Relaxed structures from a DFT study of Bi on Al's site in AlN (P63mc)

They can include metastable forms and reference structures, such as a clean host or a free molecule. Learned potentials proposed many of the starting structures, and made any amorphous part.

A periodic cell (Al31BiN32, charge -1, atomic moments summing to 0.6 μB), relaxed in r2SCAN:
64
Lattice="7.7677 2.6908 -4.9791 -1.5535 8.0724 -4.9791 7.7677 2.6908 4.9791" pbc="T T T"
N 4.654 9.883 -8.054
N 7.792 9.866 -8.051
Al 3.111 8.972 -7.472
Al 6.218 8.986 -7.472
N 7.756 6.607 -5.779
N 4.655 6.291 -5.58
N 3.152 8.962 -5.581
N 6.2 9.028 -5.582
N 9.368 8.995 -5.576
N 10.895 11.643 -5.582
Al 3.103 7.182 -4.992
Al 6.215 7.222 -5.023
Al 9.302 7.204 -5.018
Al 7.793 9.829 -4.978
Al 4.659 9.858 -4.964
Al 10.885 9.88 -4.986
Al 12.429 12.575 -4.995
Bi 7.769 4.347 -4.785
N 1.6 4.504 -3.115
N 4.686 4.483 -3.104
N 10.862 4.471 -3.096
N 3.111 7.178 -3.097
N 6.223 7.172 -3.106
N 9.295 7.17 -3.101
N 12.363 7.216 -3.115
N 4.66 9.84 -3.1
N 7.765 9.829 -3.108
N 10.86 9.877 -3.087
N 13.924 9.904 -3.118
Al 3.113 3.595 -2.507
Al 1.571 6.267 -2.486
Al 4.669 6.283 -2.523
Al 10.849 6.277 -2.512
Al 3.118 8.967 -2.492
Al 6.213 8.971 -2.508
Al 9.316 8.969 -2.496
Al 12.414 8.987 -2.498
Al 6.165 3.556 -2.353
N 7.772 4.483 -2.361
Al 7.76 6.332 -2.388
Al 9.376 3.546 -2.349
N 1.836 0.778 -0.801
N 13.699 6.174 -0.798
N 3.088 3.59 -0.61
N 4.657 6.29 -0.627
N 10.821 6.273 -0.622
N 6.212 8.987 -0.62
N 9.343 8.956 -0.604
N 9.415 3.545 -0.475
N 6.111 3.564 -0.479
N 7.747 6.387 -0.501
Al 7.767 4.497 -0.194
Al 3.168 1.793 -0.037
Al 4.602 4.517 0
Al 10.928 4.498 -0.002
Al 6.176 7.217 -0.004
Al 9.325 7.197 0.004
Al 12.362 7.182 -0.042
Al 7.784 9.865 -0.019
N 7.763 4.498 1.828
N 10.925 4.519 1.864
Al 6.176 3.599 2.347
Al 9.35 3.59 2.342
Al 7.76 6.322 2.376
